Y4Ag3In (P4/mmm)

This crystal was built from Y4Ag3Zn (P4/mmm) by replacing Zn by In.

The geometry is from r2SCAN (VASP, 450 eV cutoff) under symmetry constraints. Single-point runs followed with mTASK (VASP). Values from PBEsol (VASP) and the machine-learned potential PET-MAD-S 1.6 follow a separate relaxation.

Computing times, on virtual CPUs of a shared Intel Xeon server
Method | k-points | One run
r2SCAN (VASP) | 11×11×3 | 3.6 min on 6 CPUs
PBEsol (VASP) | 11×11×3 | 4 min on 1 CPU
mTASK (VASP) | 11×11×3 | 25 min on 4 CPUs
PET-MAD-S 1.6 | n/a | under 1 s on 1 CPU
One run is the wall time to compute the 8-atom cell from scratch, at fixed geometry with those k-points, plus any analysis of its bands, orbitals and charges, which differs between methods.

mTASK is a more strongly nonlocal form of the meta-GGA TASK, made for the gaps of low-dimensional materials. The density of states is a broadened average over interpolated bands, and can be 20% or more from the value at the Fermi level itself.

The crystal is tetragonal (P4/mmm). Its primitive cell in JSON:
{"lattice_angstrom": [[-3.6236, 0.0, 0.0], [0.0, -3.6236, 0.0], [0.0, 0.0, 14.9511]], "species": ["In", "Y", "Y", "Y", "Y", "Ag", "Ag", "Ag"], "fractional": [[0.5, 0.5, 0.5], [0.0, 0.0, 0.122], [0.0, 0.0, 0.878], [0.0, 0.0, 0.365], [0.0, 0.0, 0.635], [0.5, 0.5, 0.0], [0.5, 0.5, 0.2435], [0.5, 0.5, 0.7565]]}

Property | r2SCAN | PBEsol | PET-MAD-S 1.6 | mTASK
Formation energy (eV/atom) | −0.423 | −0.397 | −0.410 | n/a
Volume per atom (Å³) | 24.54 | 23.62 | 24.63 | n/a
Bulk modulus (GPa) | n/a | n/a | 63 | n/a
Density of states at E_F (states/eV per atom) | 0.68 | 0.78 | n/a | 0.57

It has no band gap in r2SCAN.

At 0 K, PET-MAD-S 1.6 finds no imaginary vibration in a supercell of 32 atoms.